Crystal record: PtPbS (Pca21)

This crystal was modelled from PtSnS (Pca21) by replacing Sn by Pb.

The geometry is from r2SCAN (our DFT code, 500 eV cutoff) under symmetry constraints. Values from PBEsol (our DFT code), the machine-learned potential PET-MAD-S 1.6 and SCAN (VASP) follow a separate relaxation.

Computing times, on virtual CPUs of a shared AMD EPYC server
Method | k-points | One run
r2SCAN (our DFT code) | 5×5×5 | 97 s on 1 CPU
PBEsol (our DFT code) | 5×5×5 | 61 s on 1 CPU
SCAN (VASP) | 5×5×5 | not given
HLE17 (VASP) | 5×5×5 | not given
HSE06 (our DFT code) | 5×5×5 | 86 s on 6 CPUs
PET-MAD-S 1.6 | n/a | under 1 s on 1 CPU
One run is the wall time to compute the 12-atom cell from scratch, at fixed geometry with those k-points, plus any analysis of its bands, orbitals and charges, which differs between methods.

The formation energy's elemental references include the S8 molecule. The density of states is a broadened average over interpolated bands, and can be 20% or more from the value at the Fermi level itself.

The crystal is orthorhombic (Pca21). Its primitive cell in POSCAR format:
PtPbS
1.0
6.2874 0 0
0 6.2454 0
0 0 6.2823
S Pb Pt
4 4 4
Direct
0.1213 0.1242 0.3708
0.8787 0.8758 0.8708
0.3787 0.1242 0.8708
0.6213 0.8758 0.3708
0.1258 0.6328 0.1196
0.8742 0.3672 0.6196
0.3742 0.6328 0.6196
0.6258 0.3672 0.1196
0.0193 0.222 0.0006
0.9807 0.778 0.5006
0.4807 0.222 0.5006
0.5193 0.778 0.0006

At 0 K, PBEsol finds no imaginary vibration at the zone centre.

Formation energy (eV/atom): r2SCAN gives −0.461, PBEsol gives −0.389, PET-MAD-S 1.6 gives −0.440
Volume per atom (Å³): r2SCAN gives 20.56, PBEsol gives 20.08, PET-MAD-S 1.6 gives 20.68, SCAN gives 20.00
Bulk modulus (GPa): PBEsol gives 118, PET-MAD-S 1.6 gives 103
Density of states within 0.4 eV of E_F (states/eV per atom): r2SCAN gives 0.14, PBEsol gives 0.17, SCAN gives 0.10
Shear modulus (GPa): PBEsol gives 53, PET-MAD-S 1.6 gives 49
Debye temperature from elasticity (K): PBEsol gives 257, PET-MAD-S 1.6 gives 248

It has no band gap in r2SCAN, and the states at the Fermi level are mainly Pt d, S p and Pb p.